Relaxed structures: In2AlGaO6

In In2AlGaO6, every O atom was replaced by S or Se. Each began in the structure of In2AlGaO6, and the atoms and the lattice relaxed within its symmetry.

In2AlGaO6 (R3), relaxed in PBE+D3(BJ) (CP2K):
{"group": "R3", "cell": {"a": 5.25, "c": 13.666}, "sites": [["Al", "3a", 0, 0, 0.1491], ["Ga", "3a", 0, 0, 0.6457], ["In", "3a", 0, 0, 0.3689], ["In", "3a", 0, 0, 0.8661], ["O", "9b", 0.0043, 0.391, 0.4134], ["O", "9b", 0.0221, 0.6227, 0.91]]}

In2AlGaS6 (R3), relaxed in PBE (Quantum ESPRESSO):
{"group": "R3", "cell": {"a": 6.412, "c": 17.184}, "sites": [["Al", "3a", 0, 0, 0.8491], ["Ga", "3a", 0, 0, 0.3565], ["In", "3a", 0, 0, 0.1447], ["In", "3a", 0, 0, 0.6381], ["S", "9b", 0.0469, 0.3467, 0.9182], ["S", "9b", 0.0498, 0.6899, 0.419]]}

In2AlGaS6 (R3), relaxed in PBE+D3(BJ) (CP2K):
{"group": "R3", "cell": {"a": 6.357, "c": 16.909}, "sites": [["Al", "3a", 0, 0, 0.1505], ["Ga", "3a", 0, 0, 0.6437], ["In", "3a", 0, 0, 0.3638], ["In", "3a", 0, 0, 0.8574], ["S", "9b", 0.0127, 0.3817, 0.4144], ["S", "9b", 0.0251, 0.7178, 0.2471]]}

In2AlGaSe6 (R3), relaxed in PBE (Quantum ESPRESSO):
{"group": "R3", "cell": {"a": 6.775, "c": 18.193}, "sites": [["Al", "3a", 0, 0, 0.849], ["Ga", "3a", 0, 0, 0.3592], ["In", "3a", 0, 0, 0.1465], ["In", "3a", 0, 0, 0.637], ["Se", "9b", 0.0475, 0.3481, 0.9181], ["Se", "9b", 0.0487, 0.6849, 0.4179]]}

In2AlGaSe6 (R3), relaxed in PBE+D3(BJ) (CP2K):
{"group": "R3", "cell": {"a": 6.715, "c": 17.908}, "sites": [["Al", "3a", 0, 0, 0.8492], ["Ga", "3a", 0, 0, 0.3585], ["In", "3a", 0, 0, 0.1448], ["In", "3a", 0, 0, 0.6355], ["Se", "9b", 0.0486, 0.3477, 0.9189], ["Se", "9b", 0.0495, 0.6865, 0.4184]]}
